Crystal record: Al5GaWO12 (P1)

Al5GaWO12 was modelled from In6WO12 (R-3) by replacing 83.3% of the In by Al in an ordered pattern, then replacing In by Ga.

Method
PBE: plane-wave DFT (VASP), gave the structure
HSE06@PBE: hybrid DFT (GPAW), at the PBE geometry
SevenNet-l3i5: machine-learned potential, relaxed for itself

Computing times, on virtual CPUs of a shared server
Method | k-points | One run
PBE (VASP) | 4×4×4 | not given
r2SCAN (GPAW) | 4×4×4 | 24 min on 8 CPUs
HSE06@PBE (GPAW) | 2×2×2 | 1.9 min on 4 CPUs
SevenNet-l3i5 | n/a | 1.5 s on 1 CPU
One run is the wall time to compute the 19-atom cell from scratch, at fixed geometry with those k-points, plus any analysis of its bands, orbitals and charges, which differs between methods.

Spin-orbit coupling is left out of the properties listed below, though the crystal holds W.

Properties
Property | Method and value
Band gap (eV) | PBE gives 3.03, HSE06@PBE gives 4.83
Formation energy (eV/atom) | PBE gives −2.556
Volume per atom (Å³) | PBE gives 9.50, SevenNet-l3i5 gives 9.54
Bulk modulus (GPa) | SevenNet-l3i5 gives 197

In PBE the gap is indirect; the valence edge is mainly O p; the conduction edge is mainly W d and O p.

Stability
At 0 K, SevenNet-l3i5 finds no imaginary vibration at the zone centre.

Structure
The crystal is triclinic (P1). Its primitive cell in extended XYZ format, in Å:
19
Lattice="0.926 -5.6823 0.0009 1.0108 1.0992 5.5603 -5.6953 -0.0003 0.0816" pbc="T T T"
O -3.721 -1.704 3.4
O -0.923 -2.529 4.588
O -2.257 -4.211 2.37
O -0.091 -2.887 2.222
O -2.75 -2.065 1.095
O -1.494 -0.357 3.232
O -0.796 -5.226 0.739
O -4.284 -3.864 0.455
O 1.19 -4.189 3.822
O -2.963 0.72 4.886
O 0.513 -0.739 5.277
O -4.934 -0.413 1.801
Al -2.956 -0.426 1.972
Al 0.091 -1.323 3.339
Al -1.258 -3.278 0.827
Al -0.803 -4.141 3.642
Al -3.87 -3.286 2.285
Ga -2.512 -1.316 4.835
W 1.002 1.084 5.556